Mg2CdZnTe4 (P1)

This crystal was built from Mg2CdZnSe4 (Pm; itself made from CdSe by substitution) by replacing Se by Te, then rearranging the Mg and Cd atoms into a pattern of space group P1.

Method
PBE: plane-wave DFT (our DFT code), gave the structure
HSE06@PBE: hybrid DFT (GPAW), at the PBE geometry
PET-OMAD-S: machine-learned potential, relaxed for itself

Computing times, on virtual CPUs of a shared Intel Xeon (Granite Rapids) server
Method | k-points | One run
PBE (our DFT code) | 4×4×4 | 3.2 min on 4 CPUs
r2SCAN+D3(BJ)-ATM (our DFT code) | 4×4×4 | 7.2 min on 2 CPUs
HSE06@PBE (GPAW) | 2×2×2 | not given
PET-OMAD-S | n/a | under 1 s on 1 CPU
One run is the wall time to compute the 16-atom cell from scratch, at fixed geometry with those k-points, plus any analysis of its bands, orbitals and charges, which differs between methods.

Spin-orbit coupling is left out of the properties listed below, though the crystal holds Te.

Properties
Band gap (eV): PBE gives 1.34, HSE06@PBE gives 2.07
Formation energy (eV/atom): PBE gives −0.659, PET-OMAD-S gives −0.596
Volume per atom (Å³): PBE gives 33.63, PET-OMAD-S gives 32.18
Bulk modulus (GPa): PET-OMAD-S gives 38
Harmonic-mean electron mass (m_e): PBE gives 0.124

In PBE the gap is direct in this ordered cell; the valence edge is mainly Te p.

Stability
At 0 K, PET-OMAD-S finds no imaginary vibration at the zone centre.

Structure
The crystal is triclinic (P1). Its primitive cell in fractional coordinates:
a, b, c = 8.745, 8.754, 9.13 Å; α, β, γ = 105.02°, 104.99°, 117.37°
Mg 0.1689 0.1685 0.8352
Mg 0.0816 0.5818 0.6614
Mg 0.5859 0.0858 0.1706
Mg 0.0868 0.5844 0.1723
Cd 0.667 0.6663 0.835
Cd 0.5806 0.0796 0.6612
Zn 0.1663 0.1668 0.3329
Zn 0.6664 0.6652 0.3323
Te 0.7795 0.9 0.1804
Te 0.2798 0.3978 0.1774
Te 0.8635 0.4806 0.8378
Te 0.3539 0.9774 0.8372
Te 0.2621 0.385 0.6529
Te 0.7708 0.8879 0.6532
Te 0.847 0.4852 0.3322
Te 0.3434 0.9842 0.328